Relaxed structures: La2ZnSi

Films of La2ZnSi with (010) faces were cut to different thicknesses. Each has the bulk's composition, and bare surfaces. Indices refer to the conventional cell of the ordered crystal (P21/m). The in-plane lattice was held at the bulk's, and all atoms relaxed.

The (010) surface of La2ZnSi (P21/m), 4.1 Å film, relaxed in r2SCAN:
8
Lattice="8.8526 0.0643 0 -2.0164 5.7875 0 0 0 15.0527" pbc="T T F"
La -0.515 2.331 5.875
Zn -1.251 5.289 6.644
La 4.102 4.567 6.924
Si 5.765 1.711 7.478
Si 1.071 4.141 7.575
La 2.734 1.285 8.128
Zn 8.088 0.563 8.408
La 7.352 3.521 9.177

The (010) surface of La2ZnSi (P21/m), 4.1 Å film, relaxed in PBEsol:
8
Lattice="8.6504 -0.0002 0 -2.012 5.714 0 0 0 15.0527" pbc="T T F"
La -0.596 2.248 5.851
Zn -1.347 5.114 6.608
La 4.046 4.449 6.974
Si 1.023 4.07 7.467
Si 5.615 1.643 7.586
La 2.592 1.265 8.078
Zn 7.985 0.6 8.445
La 7.234 3.465 9.202

The (010) surface of La2ZnSi (P21/m), 6.2 Å film, relaxed in r2SCAN:
12
Lattice="8.8526 0.0643 0 -2.0164 5.7875 0 0 0 17.1055" pbc="T T F"
La 3.49 4.637 6.435
La -0.045 1.703 6.525
Si 5.713 1.916 6.499
Zn 0.148 5.035 6.825
Zn 6.678 0.823 8.553
La 3.483 1.41 8.553
Si 1.37 3.684 8.553
La 6.641 4.064 8.553
Zn 0.148 5.035 10.28
La -0.045 1.703 10.58
Si 5.713 1.916 10.606
La 3.49 4.637 10.671

The (010) surface of La2ZnSi (P21/m), 6.2 Å film, relaxed in PBEsol:
12
Lattice="8.6504 -0.0002 0 -2.012 5.714 0 0 0 17.1055" pbc="T T F"
La -0.068 1.694 6.523
Si 5.525 1.888 6.544
La 3.423 4.506 6.453
Zn 0.149 4.92 6.67
Zn 6.497 0.772 8.553
La 3.321 1.312 8.553
Si 1.303 3.629 8.553
La 6.509 4.016 8.553
Zn 0.149 4.92 10.436
La -0.068 1.694 10.583
Si 5.525 1.888 10.561
La 3.423 4.506 10.652

The (010) surface of La2ZnSi (P21/m), 8.2 Å film, relaxed in r2SCAN:
16
Lattice="8.8526 0.0643 0 -2.0164 5.7875 0 0 0 19.1582" pbc="T T F"
La -0.385 2.053 6.392
La 3.398 4.855 6.455
Si 5.436 2.228 6.676
Zn -0.249 5.395 6.761
Si 1.141 3.938 8.334
Zn 6.518 1.022 8.551
La 3.291 1.428 8.717
La 6.629 4.248 8.835
La 0.207 1.604 10.323
La 3.545 4.424 10.441
Zn 0.319 4.83 10.608
Si 5.695 1.913 10.824
Zn 7.086 0.457 12.397
Si 1.4 3.624 12.483
La 3.439 0.997 12.703
La 7.221 3.798 12.767

The (010) surface of La2ZnSi (P21/m), 8.2 Å film, relaxed in PBEsol:
16
Lattice="8.6504 -0.0002 0 -2.012 5.714 0 0 0 19.1582" pbc="T T F"
La -0.371 2.034 6.43
La 3.232 4.767 6.462
Si 5.258 2.195 6.703
Zn -0.212 5.306 6.701
Si 1.076 3.859 8.384
Zn 6.35 0.983 8.543
La 3.17 1.4 8.753
La 6.445 4.182 8.819
La 0.193 1.531 10.34
La 3.469 4.314 10.405
Zn 0.288 4.731 10.615
Si 5.562 1.855 10.775
Zn 6.851 0.408 12.458
Si 1.38 3.519 12.456
La 3.406 0.947 12.697
La 7.01 3.68 12.728

The (010) surface of La2ZnSi (P21/m), 10.3 Å film, relaxed in r2SCAN:
20
Lattice="8.8526 0.0643 0 -2.0164 5.7875 0 0 0 21.211" pbc="T T F"
La -0.178 1.822 6.427
La 3.479 4.694 6.416
Si 5.558 2.093 6.619
Zn 0.081 5.09 6.617
Si 1.307 3.723 8.396
Zn 6.65 0.878 8.508
La 3.374 1.265 8.632
La 6.827 4.12 8.677
La 0.117 1.54 10.605
Si 5.739 1.876 10.605
La 3.623 4.481 10.605
Zn 0.454 4.703 10.605
La 6.827 4.12 12.534
La 3.374 1.265 12.579
Zn 6.65 0.878 12.703
Si 1.307 3.723 12.815
Si 5.558 2.093 14.592
Zn 0.081 5.09 14.594
La -0.178 1.822 14.784
La 3.479 4.694 14.795

The (010) surface of La2ZnSi (P21/m), 10.3 Å film, relaxed in PBEsol:
20
Lattice="8.6504 -0.0002 0 -2.012 5.714 0 0 0 21.211" pbc="T T F"
La -0.166 1.799 6.482
La 3.383 4.568 6.476
Zn 0.051 5.025 6.623
Si 5.408 2.022 6.668
Si 1.243 3.658 8.45
Zn 6.494 0.815 8.536
La 3.254 1.229 8.672
La 6.629 4.033 8.705
La 0.123 1.49 10.605
Si 5.591 1.817 10.605
La 3.536 4.359 10.605
Zn 0.401 4.632 10.605
La 3.254 1.229 12.539
La 6.629 4.033 12.506
Zn 6.494 0.815 12.675
Si 1.243 3.658 12.761
Si 5.408 2.022 14.543
Zn 0.051 5.025 14.588
La -0.166 1.799 14.729
La 3.383 4.568 14.735
